Relaxed structures: SnGeTe2

Films of SnGeTe2 with (11-20) faces were cut to different thicknesses. Each has the bulk's composition, and bare surfaces. Indices refer to the conventional cell of the ordered crystal (R-3m). On the cubic axes of the simpler crystal in which Ge and Sn aren't told apart, (11-20) is of the type {110}. The in-plane lattice was held at the bulk's, and all atoms relaxed.

The (11-20) surface of SnGeTe2 (C2/m), 4.3 Å film, relaxed in PBEsol (GPAW):
8
Lattice="7.4722 -0.0008 0 -2.4701 7.0206 0 0 0 15.1532" pbc="T T F"
Te 1.14 1.83 6.439
Te 3.83 5.286 6.439
Sn 3.72 0.048 6.744
Ge -1.252 3.558 6.959
Ge -0.016 0.048 8.194
Sn 2.485 3.558 8.409
Te 5.065 1.776 8.714
Te -0.096 5.34 8.714

The (11-20) surface of SnGeTe2 (C2/m), 6.5 Å film, relaxed in PBEsol (GPAW) (doubtful: the cells may differ in a second way, such as a distortion that only some of them made, so their differences needn't come from the stated change):
12
Lattice="7.4722 -0.0008 0 -2.4701 7.0206 0 0 0 17.3061" pbc="T T F"
Sn 4.176 0.299 6.551
Te 1.041 1.814 6.596
Te 3.782 5.371 6.592
Ge 6.204 3.121 6.838
Te -0.081 5.373 8.251
Ge -0.016 0.048 8.653
Sn 2.485 3.558 8.653
Te 5.05 1.744 9.055
Ge -1.235 3.996 10.468
Te 1.188 1.745 10.714
Te 3.928 5.302 10.71
Sn 0.793 6.817 10.756

The (11-20) surface of SnGeTe2 (C2/m), 8.6 Å film, relaxed in PBEsol (GPAW):
16
Lattice="7.4722 -0.0008 0 -2.4701 7.0206 0 0 0 19.4589" pbc="T T F"
Te 1.104 1.775 6.391
Te 3.865 5.341 6.391
Sn 3.722 0.047 6.72
Ge -1.249 3.557 6.884
Ge -0.015 0.047 8.244
Sn 2.486 3.558 8.313
Te 5.072 1.809 8.691
Te -0.102 5.306 8.691
Te 1.132 1.797 10.768
Te 3.836 5.32 10.768
Sn 3.719 0.049 11.146
Ge -1.252 3.56 11.215
Ge 7.454 0.049 12.575
Sn 2.483 3.56 12.739
Te 5.1 1.832 13.068
Te -0.131 5.286 13.068
